Relaxed structures: Be2GeSiP4

In Be2GeSiP4, one P atom in 16 was replaced by S, Sn or Sb. All runs used one cell of 32 atoms, in which the atoms and the lattice relaxed.

S substituting for P in Be2GeSiP4 (I-4), 1 in 16, relaxed in r2SCAN (VASP):
32
Lattice="5.1449 5.1395 0.0003 -5.1795 5.1741 0.0283 5.1344 0.0111 10.2427" pbc="T T T"
Ge 2.575 2.572 0.027
Be 5.138 5.142 0.017
P 1.239 3.973 1.318
P -1.259 6.337 1.329
P 3.875 6.348 1.302
P 1.223 9.129 1.328
Si -0.013 2.584 2.569
Be -2.597 5.161 2.585
Be 2.563 5.159 2.569
Si -0.023 7.744 2.587
P 1.408 1.344 3.791
P -1.413 3.82 3.84
P 3.764 3.822 3.801
P 1.369 6.479 3.834
Be 2.57 2.592 5.12
Ge 5.228 5.085 5.089
Ge -0.044 5.176 5.131
Be 2.521 7.746 5.149
P 3.813 1.392 6.426
P 1.292 3.788 6.425
P 6.495 3.717 6.453
S 3.713 6.565 6.492
Be 5.12 2.583 7.683
Si 7.711 5.149 7.689
Si 2.477 5.175 7.742
Be 5.099 7.772 7.721
P 3.934 3.937 8.922
P 6.3 6.413 8.921
P 1.126 6.45 8.985
P 3.916 9.075 8.979
Ge 2.528 2.618 10.24
Be 5.124 5.172 10.247

S substituting for P in Be2GeSiP4 (I-4), 1 in 16, relaxed in PBEsol (VASP):
32
Lattice="5.1202 5.1178 0 -5.1622 5.1598 0.0178 5.1234 -0.0032 10.1885" pbc="T T T"
Ge 2.567 2.56 0.033
Be -0.016 5.147 0.009
Be 5.117 5.116 0.006
P 1.233 3.975 1.309
P -1.262 6.304 1.325
P 3.856 6.304 1.28
P 1.213 9.116 1.31
Be 2.552 5.144 2.549
Si -0.019 2.572 2.55
Be -2.593 5.146 2.57
Si -0.025 7.722 2.571
P 1.411 1.338 3.776
P -1.427 3.81 3.811
P 3.727 3.817 3.784
P 1.38 6.455 3.804
Be 2.562 2.579 5.094
Ge 5.213 5.054 5.073
Ge -0.042 5.158 5.097
Be 2.523 7.704 5.116
P 3.801 1.397 6.389
P 1.287 3.749 6.38
P 6.476 3.67 6.426
S 3.72 6.53 6.421
Be 5.103 2.56 7.646
Si 2.475 5.14 7.693
Si 7.684 5.119 7.652
Be 5.071 7.718 7.654
P 3.944 3.911 8.875
P 1.115 6.423 8.925
P 6.255 6.379 8.87
P 3.919 9.023 8.916
Ge 2.524 2.596 10.181

Sn substituting for P in Be2GeSiP4 (I-4), 1 in 16, relaxed in r2SCAN (VASP):
32
Lattice="5.18 5.1918 -0.0121 -5.1507 5.1624 0.0116 5.1417 0.0141 10.4388" pbc="T T T"
Ge 2.627 7.71 0.043
Be 5.152 5.211 0.078
P 1.267 3.969 1.323
P -1.234 6.355 1.252
P 1.285 9.118 1.331
P 3.919 6.366 1.414
Be -2.545 5.193 2.533
Si 0.026 2.583 2.619
Be 2.591 5.143 2.63
Si -0.001 7.714 2.561
P 1.436 1.307 3.842
P -1.352 3.911 3.835
P 3.797 3.789 3.852
P 1.381 6.489 3.869
Be 2.463 7.954 4.994
Ge 5.199 5.149 5.099
Be 2.587 2.569 5.215
Ge 0.01 5.184 5.241
P 3.829 1.391 6.549
P 6.494 3.779 6.537
P 1.328 3.778 6.56
Sn 3.846 6.746 6.582
Be 5.144 2.574 7.83
Si 7.743 5.206 7.805
Si 2.509 5.117 7.952
Be 5.31 7.964 8.012
P 3.937 3.858 9.144
P 6.368 6.449 9.114
P 1.125 6.416 9.178
P 3.955 9.168 9.171
Ge 7.716 2.604 10.414
Be 5.156 5.157 10.406

Sn substituting for P in Be2GeSiP4 (I-4), 1 in 16, relaxed in PBEsol (VASP):
32
Lattice="5.1565 5.1676 -0.0122 -5.1262 5.1374 0.0114 5.1178 0.0143 10.4052" pbc="T T T"
Ge 2.619 7.669 0.044
Be 5.128 5.187 0.083
P -1.228 6.306 1.24
P 1.261 3.965 1.318
P 1.282 9.088 1.326
P 3.9 6.317 1.419
Be -2.533 5.17 2.519
Si 0.027 2.571 2.615
Be 2.576 5.114 2.624
Si -0.002 7.673 2.55
P 1.449 1.298 3.832
P 3.762 3.768 3.842
P -1.36 3.9 3.819
P 1.39 6.454 3.856
Be 2.446 7.921 4.973
Ge 5.172 5.128 5.087
Be 2.575 2.556 5.198
Ge 0.012 5.159 5.225
P 3.812 1.402 6.528
P 1.326 3.742 6.534
P 6.462 3.743 6.521
Sn 3.826 6.745 6.561
Be 5.121 2.562 7.803
Si 7.708 5.182 7.778
Si 2.499 5.097 7.922
Be 5.294 7.933 7.993
P 3.936 3.837 9.111
P 1.1 6.384 9.148
P 6.323 6.417 9.086
P 3.953 9.13 9.145
Ge 7.678 2.591 10.376
Be 5.135 5.129 10.368

Sb substituting for P in Be2GeSiP4 (I-4), 1 in 16, relaxed in r2SCAN (VASP):
32
Lattice="5.2 5.1992 -0.0051 -5.1989 5.1981 0.0018 5.1926 -0.0029 10.3594" pbc="T T T"
Ge 2.624 7.755 0.042
Be 5.177 5.214 0.055
P 1.266 3.985 1.317
P -1.265 6.395 1.258
P 1.268 9.164 1.318
P 3.935 6.392 1.383
Be -2.578 5.216 2.531
Si -0.023 7.762 2.547
Si 0.012 2.599 2.6
Be 2.595 5.178 2.607
P 1.437 1.326 3.818
P 3.814 3.822 3.83
P -1.381 3.911 3.815
P 1.362 6.525 3.832
Be 2.484 7.921 5.033
Ge 5.268 5.132 5.077
Be 2.607 2.583 5.18
Ge -0.002 5.201 5.19
P 3.862 1.386 6.499
P 1.332 3.792 6.511
P 6.526 3.801 6.482
Sb 3.864 6.693 6.496
Be 5.185 2.585 7.763
Si 7.795 5.202 7.755
Si 2.513 5.115 7.875
Be 5.313 7.915 7.905
P 3.973 3.883 9.07
P 1.15 6.453 9.083
P 6.428 6.459 9.059
P 3.975 9.174 9.077
Ge 7.782 2.597 10.345
Be 5.197 5.178 10.339

Sb substituting for P in Be2GeSiP4 (I-4), 1 in 16, relaxed in PBEsol (VASP):
32
Lattice="5.1781 5.1774 -0.0051 -5.1773 5.1766 0.0018 5.1708 -0.0029 10.3198" pbc="T T T"
Ge 2.615 7.721 0.045
Be 5.155 5.192 0.058
P -1.261 6.351 1.247
P 1.261 3.984 1.311
P 1.263 9.142 1.313
P 3.917 6.346 1.383
Be -2.567 5.195 2.518
Si -0.024 7.727 2.536
Si 0.013 2.588 2.592
Be 2.581 5.153 2.599
P 1.45 1.32 3.803
P 3.78 3.804 3.816
P -1.391 3.899 3.799
P 1.372 6.495 3.816
Be 2.469 7.893 5.009
Ge 5.245 5.111 5.057
Be 2.597 2.572 5.161
Ge 0 5.178 5.171
P 3.847 1.397 6.474
P 1.329 3.759 6.482
P 6.494 3.769 6.459
Sb 3.848 6.687 6.472
Be 5.164 2.574 7.733
Si 7.761 5.18 7.724
Si 2.504 5.094 7.845
Be 5.295 7.887 7.881
P 3.975 3.864 9.034
P 1.126 6.426 9.047
P 6.385 6.432 9.026
P 3.973 9.139 9.045
Ge 7.748 2.585 10.302
Be 5.177 5.153 10.296
